Computed properties of CoCu (P2/m)

The starting structure is that of Co (Fm-3m), with 1/2 of the Co replaced by Cu in one ordered arrangement.

How was it computed?
The geometry is from PBEsol (420 eV cutoff) under symmetry constraints. Values from the machine-learned potential PET-OMat-S follow a separate relaxation.

Computing times, on virtual CPUs of a shared Intel Xeon (Granite Rapids) server
Method | k-points | One run
PBEsol | 8×15×6 | 57 s on 12 CPUs
PET-OMat-S | n/a | under 1 s on 1 CPU
One run is the wall time to compute the 6-atom cell from scratch, at fixed geometry with those k-points, plus any analysis of its bands, orbitals and charges, which differs between methods.

The density of states is a broadened average over interpolated bands, and can be 20% or more from the value at the Fermi level itself. Bulk CoCu was computed with parallel spins. At its relaxed geometry under PBEsol, the lower of two antiparallel starts ends about 30 meV per magnetic atom higher, and no other order was tried.

Where are the atoms?
data_CoCu
_symmetry_space_group_name_H-M 'P2/m'
_symmetry_Int_Tables_number 10
_cell_length_a 4.387
_cell_length_b 2.446
_cell_length_c 6.075
_cell_angle_alpha 90
_cell_angle_beta 90.44
_cell_angle_gamma 90
loop_
_atom_site_label
_atom_site_fract_x
_atom_site_fract_y
_atom_site_fract_z
Co1 0.5 0 0.5
Co2 0.6457 0.5 0.1695
Cu1 0.1548 0 0.1654
Cu2 0 0.5 0.5

What does the calculation predict?
Formation energy (eV/atom): PBEsol gives 0.140, PET-OMat-S gives 0.137
Spin moment per atom (μB): PBEsol gives 0.77
Volume per atom (Å³): PBEsol gives 10.86, PET-OMat-S gives 11.34
Bulk modulus (GPa): PET-OMat-S gives 169
Density of states at E_F (states/eV per atom): PBEsol gives 0.88

It has no band gap in PBEsol, and the states at the Fermi level are mainly Co d.

What is known of its stability?
At 0 K, PET-OMat-S finds no imaginary vibration in a supercell of 48 atoms. In PBEsol it is unstable against its elements.